Relaxed structures: TaN

Films of TaN with (10-10) faces were cut to different thicknesses. Each has the bulk's composition, and bare surfaces. The in-plane lattice was held at the bulk's, and all atoms relaxed.

The (10-10) surface of TaN (P-62m), 16.4 Å film, relaxed in PBEsol (Quantum ESPRESSO):
22
Lattice="5.1745 0 0 0 2.8954 0 0 0 27.9492" pbc="T T F"
Ta 2.48 1.448 6.682
N 1.031 0 6.801
N 3.637 0 7.667
Ta 5.168 1.448 8.019
N 0.57 0 9.505
Ta 2.605 0 9.473
Ta 0.007 1.448 10.995
N 3.609 0 11.248
N 1.026 0 12.216
Ta 2.596 1.448 12.477
Ta 0.006 0 13.975
N 3.146 0 13.975
Ta 2.596 1.448 15.472
N 1.026 0 15.733
N 3.609 0 16.701
Ta 0.007 1.448 16.954
N 0.57 0 18.444
Ta 2.605 0 18.476
Ta 5.168 1.448 19.93
N 3.637 0 20.282
N 1.031 0 21.148
Ta 2.48 1.448 21.267
